Relaxed structures: GeSi3

Films of GeSi3 with (100) faces were cut to different thicknesses. Hydrogen caps every broken bond. Indices refer to the conventional cell of the ordered crystal (P2/m). On the cubic axes of the simpler crystal in which Si and Ge aren't told apart, (100) is of the type {111}. The in-plane lattice was held at the bulk's, and all atoms relaxed.

The (100) surface of GeSi3 (P2/m), 6.4 Å film, hydrogen-capped, relaxed in PBE (GPAW):
12
Lattice="3.9225 0 0 0 6.7846 0 0 0 20.0533" pbc="T T F"
H 0 5.653 6.489
H 1.961 2.269 6.592
Si 1.961 2.266 8.099
Ge 0 5.657 8.056
Si 0 1.159 8.846
Si 1.961 4.504 8.848
Si 0 1.112 11.207
Si 1.961 4.551 11.205
Si 1.961 0.005 11.954
Ge 0 3.398 11.997
H 1.961 0.001 13.461
H 0 3.403 13.564

The (100) surface of GeSi3 (P2/m), 12.8 Å film, hydrogen-capped, relaxed in PBE (GPAW):
20
Lattice="3.9225 0 0 0 6.7846 0 0 0 26.4483" pbc="T T F"
H 0 5.667 6.469
H 1.961 2.259 6.614
Ge 0 5.661 8.037
Si 1.961 2.267 8.122
Si 1.961 4.517 8.839
Si 0 1.15 8.859
Si 0 1.098 11.224
Si 1.961 4.569 11.199
Si 1.961 0.008 12.031
Ge 0 3.399 11.989
Si 1.961 0.006 14.418
Ge 0 3.4 14.459
Si 1.961 2.23 15.25
Si 0 5.7 15.224
Si 1.961 2.281 17.609
Si 0 5.649 17.589
Si 1.961 4.532 18.326
Ge 0 1.138 18.411
H 1.961 4.539 19.834
H 0 1.132 19.979

The (100) surface of GeSi3 (P2/m), 19.2 Å film, hydrogen-capped, relaxed in PBE (GPAW):
28
Lattice="3.9225 0 0 0 6.7846 0 0 0 32.8432" pbc="T T F"
H 0 5.675 6.465
H 1.961 2.255 6.621
Ge 0 5.664 8.033
Si 1.961 2.267 8.129
Si 1.961 4.522 8.835
Si 0 1.149 8.865
Si 0 1.097 11.231
Si 1.961 4.574 11.195
Si 1.961 0.008 12.043
Ge 0 3.402 11.979
Si 1.961 0.007 14.435
Ge 0 3.403 14.446
Si 1.961 2.242 15.242
Si 0 5.691 15.236
Si 1.961 2.299 17.602
Si 0 5.635 17.607
Ge 0 1.139 18.398
Si 1.961 4.535 18.408
Si 1.961 4.534 20.801
Ge 0 1.14 20.864
Si 0 3.445 21.613
Si 1.961 6.753 21.649
Si 1.961 0.02 24.008
Si 0 3.393 23.978
Si 1.961 2.275 24.714
Ge 0 5.663 24.811
H 1.961 2.287 26.223
H 0 5.651 26.378
